CdGeI6 (P312)

The starting structure is that of BiI3 (P-31m), with Bi replaced by equal parts of Cd and Ge in one ordered arrangement.

How was it computed?
PBE+D3(BJ): plane-wave DFT (GPAW), gave the structure
r2SCAN+D3(BJ): meta-GGA DFT (VASP), at the PBE+D3(BJ) geometry

Computing times, on virtual CPUs of a shared server
Method | k-points | One run
PBE+D3(BJ) (GPAW) | 6×6×5 | 2.8 min on 2 CPUs
r2SCAN+D3(BJ) (VASP) | 6×6×5 | not given
One run is the wall time to compute the 8-atom cell from scratch, at fixed geometry with those k-points, plus any analysis of its bands, orbitals and charges, which differs between methods.

The density of states is a broadened average over interpolated bands, and can be 20% or more from the value at the Fermi level itself. The orbitals' densities at the program's own Fermi level add up to more than the PBE+D3(BJ) density of states. Two such values in three are over 10% too low, and some by half. The formation energy's elemental references include the I2 molecule.

What does the calculation predict?
Method | Formation energy (eV/atom) | Volume per atom (Å³) | Density of states at E_F (states/eV per atom)
PBE+D3(BJ) | −0.598 | 36.78 | 0.47
r2SCAN+D3(BJ) | n/a | n/a | 0.24

It has no band gap in PBE+D3(BJ), and the states at the Fermi level are mainly I p.

Where are the atoms?
The crystal is trigonal (P312). Its primitive cell in POSCAR format:
CdGeI6
1.0
7.06 0 0
-3.53 6.1141 0
0 0 6.8161
Ge Cd I
1 1 6
Direct
0 0 0
0.6667 0.3333 0
0.6787 0.6857 0.7556
0.3143 0.993 0.7556
0.3143 0.3213 0.2444
0.007 0.3213 0.7556
0.007 0.6857 0.2444
0.6787 0.993 0.2444